RbLiMgSe2 (I-4m2)

RbLiMgSe2 was built from CsLiMgSe2 (I-4m2) by replacing Cs by Rb.

We optimised the atoms and lattice with plane-wave HSE06 in VASP, keeping the symmetry. We then ran G0W0@HSE06 (VASP) on the result. For comparison we relaxed it with r2SCAN (VASP) and the machine-learned potential MACE-MPA-0+D3(BJ).

Computing times, on virtual CPUs of a shared Intel Xeon server
Method | k-points | One run
HSE06 (VASP) | 5×5×5 | not given
r2SCAN (VASP) | 6×6×6 | not given
MS2 (GPAW) | 6×6×6 | 4.9 min on 2 CPUs
TM (VASP) | 6×6×6 | not given
SCAN0 (VASP) | 4×4×4 | not given
G0W0@HSE06 (VASP) | 3×3×3 | not given
QSGW (VASP) | 2×2×2 | not given
MACE-MPA-0+D3(BJ) | n/a | under 1 s on 1 CPU
One run is the wall time to compute the 5-atom cell from scratch, at fixed geometry with those k-points, plus any analysis of its bands, orbitals and charges, which differs between methods. Semilocal runs correct the energies, forces and stresses of HSE06 (VASP) and SCAN0 (VASP) for a coarse k-mesh, and a single run's time leaves them out.

The G0W0@HSE06 k-mesh misses a band edge, which was reached by a step of 0.30 eV along the r2SCAN bands.

Tetragonal, I-4m2 (No. 119), with a = 4.296 Å, c = 14.309 Å
Li 2c (0, 1/2, 1/4)
Mg 2d (1/2, 0, 1/4)
Se 4e (0, 0, 0.3500)
Rb 2a (0, 0, 0)

Property | Method and value
Band gap (eV) | HSE06 gives 3.48, G0W0@HSE06 gives 4.47, r2SCAN gives 3.20
Formation energy (eV/atom) | HSE06 gives −1.430, r2SCAN gives −1.508, MACE-MPA-0+D3(BJ) gives −1.334
Volume per atom (Å³) | HSE06 gives 26.41, r2SCAN gives 26.21, MACE-MPA-0+D3(BJ) gives 25.54
Bulk modulus (GPa) | MACE-MPA-0+D3(BJ) gives 26
Harmonic-mean electron mass (m_e) | r2SCAN gives 0.254
Harmonic-mean hole mass (m_e) | r2SCAN gives 1.10
Shear modulus (GPa) | MACE-MPA-0+D3(BJ) gives 16
Debye temperature from elasticity (K) | MACE-MPA-0+D3(BJ) gives 240

In HSE06 the gap is indirect; the conduction edge is mainly Se s and Mg s. QSGW tends to overestimate gaps. The self-consistent QSGW in the program VASP gives a band gap of 4.75 eV.

At 0 K, PBEsol in the program Quantum ESPRESSO finds no imaginary vibration at the zone centre.